Mn6BP (C2)

The starting structure is Materials Project mp-1221372.

VASP relaxed the atoms and the lattice in PBE, with PBE PAW potentials (B, P, Mn_pv), a 520 eV cutoff, Gaussian smearing of 0.1 eV and 7×7×7 k-points along the computed cell's own vectors. The spins are collinear and spin–orbit coupling is left out, so no moment has an orbital part. An atom's moment is the part within a sphere round it, so the atoms' moments needn't add up to the cell's. In a test, such moments on V to Ni lay typically 0.2 to 0.4 μB from measured ordered moments. In a test, a search of spin orders like the one below ended with antiparallel spins for three in four known antiferromagnets, and with parallel ones for seven in eight ferromagnets.

Computing times, on virtual CPUs of a shared server
Method | k-points | Work | Runs | Total CPU time
PBE (VASP) | 7×7×7 | 1 cell of 16 atoms, relaxed | 9 | 38 h
A total includes any relaxation, mostly from another method's geometry, and further runs for band edges, spin states, other properties or references, whose cells and meshes can differ.

The PBE formation energy is against the pure elements, each relaxed by the same method, and has no fitted corrections. In a test on known compounds, such values lay typically 0.05 eV per atom from measured enthalpies, and over 0.18 in one case of ten. It doesn't show whether the crystal is stable against other compounds.

The crystal is monoclinic (C2). Its 16-atom cell in JSON:
{"lattice_angstrom": [[0.0, -4.3034, 0.0], [-6.0778, 2.1517, -0.0716], [-0.212, 2.1517, -6.3311]], "species": ["B", "B", "P", "P", "Mn", "Mn", "Mn", "Mn", "Mn", "Mn", "Mn", "Mn", "Mn", "Mn", "Mn", "Mn"], "fractional": [[0.4521, 0.2556, 0.6673], [0.5293, 0.7444, 0.3327], [0.2189, 0.6731, 0.7458], [0.8, 0.3269, 0.2542], [0.9699, 0.3256, 0.6182], [0.026, 0.6744, 0.3818], [0.6507, 0.6156, 0.6566], [0.3785, 0.3844, 0.3434], [0.5312, 0.9717, 0.5891], [0.9704, 0.0283, 0.4109], [0.0798, 0.6154, 0.0555], [0.4089, 0.3846, 0.9445], [0.1371, 0.9855, 0.8179], [0.3338, 0.0145, 0.1821], [0.6832, 0.8136, 0.0395], [0.8301, 0.1864, 0.9605]]}

Spin moments in μB, in the same order of atoms:
PBE: −0.02 0.02 −0.04 0.04 0.41 −0.41 0.90 −0.90 1.40 −1.40 −1.40 1.40 1.00 −1.00 1.84 −1.84

Property | Method and value
Net spin moment of the 16-atom cell | PBE gives 0.00 μB
Formation energy | PBE gives −0.314 eV/atom
Volume | PBE gives 10.35 Å³ per atom

In PBE the state given has antiparallel spins that cancel, and no gap or one of under 0.1 eV. Its spins started with sizes of 4 μB on some of the Mn. The crystal was first relaxed from a start with parallel spins, and two other patterns of signs were then tried at that geometry. The lower lay 10 meV per atom of Mn below the first state, so it was relaxed in its turn and is the one given. The first had antiparallel spins that don't cancel, with a net moment of 3.45 μB for this cell. An order that wasn't tried may lie lower. The relaxation kept the symmetry of the atoms and their starting spins. Any distortions of under 0.02 Å were then averaged out.